Computed properties of Ca4ZnCdN4 (Cmmm)

This crystal was derived from Ca2ZnN2 (I4/mmm) by replacing 50% of the Zn by Cd in an ordered pattern.

How was it computed?
Structure relaxed by PBEsol in the program VASP. Also run on that structure: G0W0@PBE (VASP). Relaxed separately: the machine-learned potential PET-OMAD-S.

Computing times, on virtual CPUs of a shared Intel Xeon server
Method | k-points | One run
PBEsol (VASP) | 5×5×5 | not given
TPSS (Quantum ESPRESSO) | 5×5×5 | 5.2 min on 6 CPUs
HSE06@PBE (GPAW) | 3×3×3 | not given
G0W0@PBE (VASP) | 2×2×2 | not given
PET-OMAD-S | n/a | under 1 s on 1 CPU
One run is the wall time to compute the 10-atom cell from scratch, at fixed geometry with those k-points, plus any analysis of its bands, orbitals and charges, which differs between methods.

The G0W0@PBE gap is rough, as its k-mesh is coarse.

Where are the atoms?
The crystal is orthorhombic (Cmmm). Its primitive cell in extended XYZ format, in Å:
10
Lattice="3.546 -3.546 0 3.5421 3.5421 0 1.773 -1.773 6.475" pbc="T T T"
N 5.317 -1.775 4.637
N 1.773 -1.773 4.438
N 3.546 -3.546 2.037
N 3.544 -0.002 1.838
Ca 5.317 -1.775 2.176
Ca 1.773 -1.773 2.126
Ca 3.546 -3.546 4.349
Ca 3.544 -0.002 4.299
Cd 0 0 0
Zn 3.544 -0.002 0

What is known of its stability?
At 0 K, PBEsol finds no imaginary vibration at the zone centre. Its PBEsol energy of mixing from Ca2ZnN2 and Ca2CdN2 in the I4/mmm structure is +7 meV/atom.

What does the calculation predict?
Method | Band gap (eV) | Formation energy (eV/atom) | Volume per atom (Å³) | Bulk modulus (GPa)
PBEsol | 0.32 | −0.713 | 16.27 | 85
G0W0@PBE | 0.96 | n/a | n/a | n/a
PET-OMAD-S | n/a | −0.719 | 16.19 | 82

In PBEsol the gap is indirect; the valence edge is mainly N p. The hybrid HSE06@PBE in the program GPAW disagrees on the band gap, giving 1.38 eV. Local-orbital vdW-DF-C09 in the program SIESTA disagrees on the formation energy, giving −1.005 eV/atom.